Tetragonal TiVMnFe from first principles

The starting structure is that of VFe (Pm-3m), with half of the V replaced by Ti and half of the Fe replaced by Mn in one ordered arrangement.

Structure relaxed by PBEsol in the program Quantum ESPRESSO. Relaxed separately: the machine-learned potential SevenNet-l3i5.

Computing times, on virtual CPUs of a shared server
Method | k-points | One run
PBEsol (Quantum ESPRESSO) | 12×12×6 | 44 s on 6 CPUs
SevenNet-l3i5 | n/a | under 1 s on 1 CPU
One run is the wall time to compute the 4-atom cell from scratch, at fixed geometry with those k-points, plus any analysis of its bands, orbitals and charges, which differs between methods.

The density of states is a broadened average over interpolated bands, and can be 20% or more from the value at the Fermi level itself. The orbitals' densities at the program's own Fermi level add up to more than the PBEsol density of states. Two such values in three are over 10% too low, and some by half. The properties listed below are for a state with no moment on Fe or Mn. The formation energy's elemental references include antiferromagnetic fcc Mn. The Fermi velocity is from interpolated bands, which at times puts it 10 to 20% too low.

The crystal is tetragonal (P4mm). Its primitive cell in JSON:
{"lattice_angstrom": [[2.8725, 0.0, 0.0], [0.0, 2.8725, 0.0], [0.0, 0.0, 5.7731]], "species": ["Ti", "V", "Mn", "Fe"], "fractional": [[0.5, 0.5, 0.2494], [0.5, 0.5, 0.7543], [0.0, 0.0, 0.9884], [0.0, 0.0, 0.5079]]}

Formation energy (eV/atom): PBEsol gives −0.354, SevenNet-l3i5 gives −0.361
Volume per atom (Å³): PBEsol gives 11.91, SevenNet-l3i5 gives 12.54
Bulk modulus (GPa): SevenNet-l3i5 gives 188
Density of states at E_F (states/eV per atom): PBEsol gives 0.29
Highest phonon at Γ (cm⁻¹): SevenNet-l3i5 gives 322
Mean Fermi velocity (10⁵ m/s): PBEsol gives 3.6

It has no band gap in PBEsol, and the states at the Fermi level are mainly Fe d, V d and Mn d.

At 0 K, PBEsol in the program GPAW finds no imaginary vibration at the zone centre.